Crystal record: CaPdGe (P63/mmc)

CaPdGe was modelled from CaPtGe (P63/mmc) by replacing Pt by Pd.

r2SCAN: meta-GGA DFT (our DFT code), gave the structure
PBEsol: plane-wave DFT (our DFT code), relaxed for itself

Computing times, on virtual CPUs of a shared AMD EPYC server
Method | k-points | One run
r2SCAN (our DFT code) | 10×10×5 | 25 s on 1 CPU
PBEsol (our DFT code) | 10×10×5 | 22 s on 1 CPU
r2SCAN+SOC (our DFT code) | 10×10×5 | 55 s on 1 CPU
HSE06 (our DFT code) | 8×8×4 | 33 s on 4 CPUs
HISS+SOC (our DFT code) | 8×8×4 | 61 s on 16 CPUs
One run is the wall time to compute the 6-atom cell from scratch, at fixed geometry with those k-points, plus any analysis of its bands, orbitals and charges, which differs between methods.

A machine-learned potential finds that this structure, once disturbed, distorts and gains at least 52 meV per atom. The plasma energy is the unscreened one, from the bands' slopes on the Fermi surface, which was sampled on a fine grid of its own, and not on the k-mesh. It is not the plasmon's energy, which is shifted by transitions between bands. Among metals that have been measured, Drude fits to optical data mostly come within 10% of such values for simple and noble metals. They are up to about 40% lower for transition metals and their compounds, and lower still for strongly correlated ones. The mean over directions is a root mean square. The product ρλ of resistivity and mean free path follows from the Fermi surface alone, which was sampled on a fine grid of its own, and not on the k-mesh. It assumes one mean free path λ for all electrons, and gives neither ρ nor λ by itself. The smaller it is, the less resistivity a thin film's or wire's surfaces add. As a guide to real films it is rough: among metals that have been measured, fits to resistivity against thickness match it for some, and are larger for most, at times tenfold. The mean over directions is a harmonic one.

The crystal is hexagonal (P63/mmc). Its primitive cell in extended XYZ format, in Å:
6
Lattice="4.3368 0 0 -2.1684 3.7557 0 0 0 7.7117" pbc="T T T"
Ca 0 0 0
Ca 0 0 3.856
Ge 0 2.504 5.784
Ge 2.168 1.252 1.928
Pd 0 2.504 1.928
Pd 2.168 1.252 5.784

Property | r2SCAN | PBEsol
Formation energy (eV/atom) | −0.749 | −0.734
Volume per atom (Å³) | 20.93 | 20.11
Drude plasma energy (mean over directions), in eV | 5.51 | 5.44
Resistivity times mean free path, ρλ (mean over directions), in 10⁻¹⁶ Ω m² | 12.0 | 11.8

It has no band gap in r2SCAN. It has none in HSE06 or HISS+SOC either. GAM in the program VASP disagrees on the formation energy, giving −0.434 eV/atom.

At 0 K, PBEsol finds no imaginary vibration at the zone centre, though the machine-learned potential MACE-MPA-0 finds it unstable, with imaginary vibration in a supercell of 24 atoms (down to 43i cm⁻¹).